Relaxed structures: Pd3Se

In Pd3Se, every Pd atom was replaced by Ni or Pt. Each began in the structure of Pd3Se, and the atoms and the lattice relaxed within its symmetry.

Pd3Se (Cmcm), relaxed in PBEsol (Quantum ESPRESSO):
{"group": "Cmcm", "cell": {"a": 7.715, "b": 5.625, "c": 5.855}, "sites": [["Pd", "4a", 0, 0, 0], ["Pd", "8g", 0.2005, 0.3229, 0.25], ["Se", "4c", 0, 0.3386, 0.75]]}

Ni3Se (Cmcm), unstable to distortion according to a learned potential, relaxed in r2SCAN (VASP) (doubtful: it relaxed to a cell whose proportions differ from the given one's by over 8%):
{"group": "Cmcm", "cell": {"a": 6.937, "b": 5.449, "c": 5.239}, "sites": [["Ni", "4a", 0, 0, 0], ["Ni", "8g", 0.1943, 0.3171, 0.25], ["Se", "4c", 0, 0.3348, 0.75]]}

Ni3Se (Cmcm), held on the lattice of Pd3Se, spin-polarized, relaxed in PBEsol (Quantum ESPRESSO):
{"group": "Cmcm", "cell": {"a": 7.714, "b": 5.626, "c": 5.855}, "sites": [["Ni", "4a", 0, 0, 0], ["Ni", "8g", 0.2097, 0.3112, 0.25], ["Se", "4c", 0, 0.3225, 0.75]]}
